Relaxed structures: Hf2Sn2S7Se

In Hf2Sn2S7Se, every Hf atom was replaced by Ti or Zr. Each began in the structure of Hf2Sn2S7Se, and the atoms and the lattice relaxed within its symmetry.

Hf2Sn2S7Se (P3m1), relaxed in r2SCAN+D3(BJ) (our DFT code):
{"group": "P3m1", "cell": {"a": 3.664, "c": 23.836}, "sites": [["Hf", "1b", "1/3", "2/3", 0.5027], ["Hf", "1b", "1/3", "2/3", 0.7483], ["S", "1a", 0, 0, 0.4432], ["S", "1a", 0, 0, 0.6888], ["S", "1a", 0, 0, 0.9345], ["S", "1c", "2/3", "1/3", 0.057], ["S", "1c", "2/3", "1/3", 0.3169], ["S", "1c", "2/3", "1/3", 0.5623], ["S", "1c", "2/3", "1/3", 0.808], ["Se", "1a", 0, 0, 0.1874], ["Sn", "1b", "1/3", "2/3", 0.2553], ["Sn", "1b", "1/3", "2/3", 0.9957]]}

Hf2Sn2S7Se (P3m1), relaxed in rVV10 (our DFT code):
{"group": "P3m1", "cell": {"a": 3.724, "c": 23.611}, "sites": [["Hf", "1b", "1/3", "2/3", 0.5027], ["Hf", "1b", "1/3", "2/3", 0.7484], ["S", "1a", 0, 0, 0.4422], ["S", "1a", 0, 0, 0.688], ["S", "1a", 0, 0, 0.9326], ["S", "1c", "2/3", "1/3", 0.0593], ["S", "1c", "2/3", "1/3", 0.3188], ["S", "1c", "2/3", "1/3", 0.5633], ["S", "1c", "2/3", "1/3", 0.8091], ["Se", "1a", 0, 0, 0.1846], ["Sn", "1b", "1/3", "2/3", 0.2552], ["Sn", "1b", "1/3", "2/3", 0.9958]]}

Hf2Sn2S7Se (P3m1), relaxed in HSE06+D3 (VASP):
{"group": "P3m1", "cell": {"a": 3.652, "c": 24.398}, "sites": [["Hf", "1b", "1/3", "2/3", 0.5024], ["Hf", "1b", "1/3", "2/3", 0.7487], ["S", "1a", 0, 0, 0.4443], ["S", "1a", 0, 0, 0.6906], ["S", "1a", 0, 0, 0.9369], ["S", "1c", "2/3", "1/3", 0.0556], ["S", "1c", "2/3", "1/3", 0.3144], ["S", "1c", "2/3", "1/3", 0.5605], ["S", "1c", "2/3", "1/3", 0.8068], ["Se", "1a", 0, 0, 0.1888], ["Sn", "1b", "1/3", "2/3", 0.2548], ["Sn", "1b", "1/3", "2/3", 0.9962]]}

Ti2Sn2S7Se (P3m1), relaxed in r2SCAN+D3(BJ) (our DFT code):
{"group": "P3m1", "cell": {"a": 3.567, "c": 23.464}, "sites": [["S", "1a", 0, 0, 0.4498], ["S", "1a", 0, 0, 0.6872], ["S", "1a", 0, 0, 0.9279], ["S", "1c", "2/3", "1/3", 0.0553], ["S", "1c", "2/3", "1/3", 0.3236], ["S", "1c", "2/3", "1/3", 0.5638], ["S", "1c", "2/3", "1/3", 0.8012], ["Se", "1a", 0, 0, 0.1893], ["Sn", "1b", "1/3", "2/3", 0.2597], ["Sn", "1b", "1/3", "2/3", 0.9915], ["Ti", "1b", "1/3", "2/3", 0.5067], ["Ti", "1b", "1/3", "2/3", 0.7441]]}

Ti2Sn2S7Se (P3m1), relaxed in rVV10 (our DFT code):
{"group": "P3m1", "cell": {"a": 3.626, "c": 23.332}, "sites": [["S", "1a", 0, 0, 0.449], ["S", "1a", 0, 0, 0.6869], ["S", "1a", 0, 0, 0.926], ["S", "1c", "2/3", "1/3", 0.057], ["S", "1c", "2/3", "1/3", 0.3255], ["S", "1c", "2/3", "1/3", 0.5643], ["S", "1c", "2/3", "1/3", 0.8022], ["Se", "1a", 0, 0, 0.1869], ["Sn", "1b", "1/3", "2/3", 0.2598], ["Sn", "1b", "1/3", "2/3", 0.9914], ["Ti", "1b", "1/3", "2/3", 0.5066], ["Ti", "1b", "1/3", "2/3", 0.7445]]}

Zr2Sn2S7Se (P3m1), relaxed in r2SCAN+D3(BJ) (our DFT code):
{"group": "P3m1", "cell": {"a": 3.686, "c": 23.726}, "sites": [["S", "1a", 0, 0, 0.4422], ["S", "1a", 0, 0, 0.6881], ["S", "1a", 0, 0, 0.9345], ["S", "1c", "2/3", "1/3", 0.057], ["S", "1c", "2/3", "1/3", 0.3168], ["S", "1c", "2/3", "1/3", 0.563], ["S", "1c", "2/3", "1/3", 0.809], ["Se", "1a", 0, 0, 0.1874], ["Sn", "1b", "1/3", "2/3", 0.2553], ["Sn", "1b", "1/3", "2/3", 0.9957], ["Zr", "1b", "1/3", "2/3", 0.5026], ["Zr", "1b", "1/3", "2/3", 0.7485]]}

Zr2Sn2S7Se (P3m1), relaxed in rVV10 (our DFT code):
{"group": "P3m1", "cell": {"a": 3.742, "c": 23.525}, "sites": [["S", "1a", 0, 0, 0.4412], ["S", "1a", 0, 0, 0.6876], ["S", "1a", 0, 0, 0.9327], ["S", "1c", "2/3", "1/3", 0.0594], ["S", "1c", "2/3", "1/3", 0.3186], ["S", "1c", "2/3", "1/3", 0.5637], ["S", "1c", "2/3", "1/3", 0.8101], ["Se", "1a", 0, 0, 0.1845], ["Sn", "1b", "1/3", "2/3", 0.255], ["Sn", "1b", "1/3", "2/3", 0.996], ["Zr", "1b", "1/3", "2/3", 0.5024], ["Zr", "1b", "1/3", "2/3", 0.7487]]}

Zr2Sn2S7Se (P3m1), relaxed in HSE06+D3 (VASP):
{"group": "P3m1", "cell": {"a": 3.675, "c": 24.338}, "sites": [["S", "1a", 0, 0, 0.4434], ["S", "1a", 0, 0, 0.6902], ["S", "1a", 0, 0, 0.9372], ["S", "1c", "2/3", "1/3", 0.0555], ["S", "1c", "2/3", "1/3", 0.3141], ["S", "1c", "2/3", "1/3", 0.561], ["S", "1c", "2/3", "1/3", 0.8078], ["Se", "1a", 0, 0, 0.1888], ["Sn", "1b", "1/3", "2/3", 0.2546], ["Sn", "1b", "1/3", "2/3", 0.9963], ["Zr", "1b", "1/3", "2/3", 0.5022], ["Zr", "1b", "1/3", "2/3", 0.7489]]}

Ti2Sn2S7Se (P3m1), held on the lattice of Hf2Sn2S7Se, relaxed in r2SCAN+D3(BJ) (our DFT code):
{"group": "P3m1", "cell": {"a": 3.664, "c": 23.835}, "sites": [["S", "1a", 0, 0, 0.4529], ["S", "1a", 0, 0, 0.6894], ["S", "1a", 0, 0, 0.9294], ["S", "1c", "2/3", "1/3", 0.0523], ["S", "1c", "2/3", "1/3", 0.3219], ["S", "1c", "2/3", "1/3", 0.5618], ["S", "1c", "2/3", "1/3", 0.7983], ["Se", "1a", 0, 0, 0.192], ["Sn", "1b", "1/3", "2/3", 0.2601], ["Sn", "1b", "1/3", "2/3", 0.9908], ["Ti", "1b", "1/3", "2/3", 0.5073], ["Ti", "1b", "1/3", "2/3", 0.7438]]}

Ti2Sn2S7Se (P3m1), held on the lattice of Hf2Sn2S7Se, relaxed in rVV10 (our DFT code):
{"group": "P3m1", "cell": {"a": 3.724, "c": 23.611}, "sites": [["S", "1a", 0, 0, 0.4514], ["S", "1a", 0, 0, 0.6891], ["S", "1a", 0, 0, 0.9277], ["S", "1c", "2/3", "1/3", 0.0549], ["S", "1c", "2/3", "1/3", 0.3238], ["S", "1c", "2/3", "1/3", 0.5621], ["S", "1c", "2/3", "1/3", 0.7998], ["Se", "1a", 0, 0, 0.1891], ["Sn", "1b", "1/3", "2/3", 0.2599], ["Sn", "1b", "1/3", "2/3", 0.9912], ["Ti", "1b", "1/3", "2/3", 0.5067], ["Ti", "1b", "1/3", "2/3", 0.7444]]}

Ti2Sn2S7Se (P3m1), held on the lattice of Hf2Sn2S7Se, relaxed in HSE06+D3 (VASP):
{"group": "P3m1", "cell": {"a": 3.652, "c": 24.407}, "sites": [["S", "1a", 0, 0, 0.4528], ["S", "1a", 0, 0, 0.6923], ["S", "1a", 0, 0, 0.9334], ["S", "1c", "2/3", "1/3", 0.0523], ["S", "1c", "2/3", "1/3", 0.3179], ["S", "1c", "2/3", "1/3", 0.5588], ["S", "1c", "2/3", "1/3", 0.7983], ["Se", "1a", 0, 0, 0.1921], ["Sn", "1b", "1/3", "2/3", 0.2582], ["Sn", "1b", "1/3", "2/3", 0.9928], ["Ti", "1b", "1/3", "2/3", 0.5058], ["Ti", "1b", "1/3", "2/3", 0.7452]]}
